Hf2TaVS4Se4 (C2/m)

Hf2TaVS4Se4 was derived from HfTaS2Se2 (P2/m; itself made from HfSe2 by substitution) by replacing 50% of the Ta by V in an ordered pattern.

How was it computed?
Our DFT code relaxed the cell in r2SCAN+D3(BJ), with our DFT code's soft PAW datasets, plane waves to 500 eV, Gaussian smearing of 0.1 eV. A copy was also relaxed with rVV10 (our DFT code).

Computing times, on virtual CPUs of a shared AMD EPYC server
Method | k-points | One run
r2SCAN+D3(BJ) (our DFT code) | 5×5×5 | 2.2 min on 2 CPUs
rVV10 (our DFT code) | 5×5×5 | 71 s on 2 CPUs
r2SCAN (our DFT code) | 5×5×5 | 91 s on 2 CPUs
MS0 (VASP) | 5×5×5 | not given
HSE06+D3(BJ) (our DFT code) | 5×5×5 | 90 s on 12 CPUs
PBEsol+DMFT (w2dynamics) | 6×6×6 | not given
One run is the wall time to compute the 12-atom cell from scratch, at fixed geometry with those k-points, plus any analysis of its bands, orbitals and charges, which differs between methods. DMFT's k-points and times are for primitive cells, which can have fewer atoms, and one run covers its bands and all the iterations of its loop.

r2SCAN+D3(BJ) tends to overstate a metal's moments. The formation energy's elemental references include the S8 molecule. Bulk Hf2TaVS4Se4 was computed with parallel spins. At its relaxed geometry under rVV10, the lower of two antiparallel starts ends about 35 meV per magnetic atom higher, and no other order was tried.

Where are the atoms?
The crystal is monoclinic (C2/m). Its primitive cell in fractional coordinates:
a, b, c = 7.007, 7.007, 7.157 Å; α, β, γ = 105.41°, 104.24°, 118.5°
S 0.2862 0.0571 0.338
S 0.7809 0.5518 0.338
S 0.7138 0.9429 0.662
S 0.2191 0.4482 0.662
Se 0.7084 0.9726 0.181
Se 0.2034 0.4744 0.1778
Se 0.7966 0.5256 0.8222
Se 0.2916 0.0274 0.819
Hf 0 0 0
Hf 0.5 0.5 0
V 0 0 0.5
Ta 0.5 0.5 0.5

What does the calculation predict?
Property | Method and value
Formation energy (eV/atom) | r2SCAN+D3(BJ) gives −1.354, rVV10 gives −1.142
Spin moment per atom (μB) | r2SCAN+D3(BJ) gives 0.17, rVV10 gives 0.16
Volume per atom (Å³) | r2SCAN+D3(BJ) gives 22.27, rVV10 gives 22.62
Bulk modulus (GPa) | rVV10 gives 37

It has no band gap in r2SCAN+D3(BJ). Dynamical mean-field theory (PBEsol+DMFT in w2dynamics; U = 4.9 eV and J = 0.64 eV on V d; a static U of 3 eV on S p and 3 eV on Se p) describes the paramagnet at 600 K. Such results depend on U and J, and some true Mott insulators stay metals. The paramagnet is a metal whose quasiparticles are damped, so its mass enhancement is rough. It has a mass enhancement of 3.5 and unscreened d moments of up to 2.0 μB.

What is known of its stability?
At 0 K, r2SCAN+D3(BJ) finds it unstable, with imaginary vibration at the zone centre (down to 136i cm⁻¹).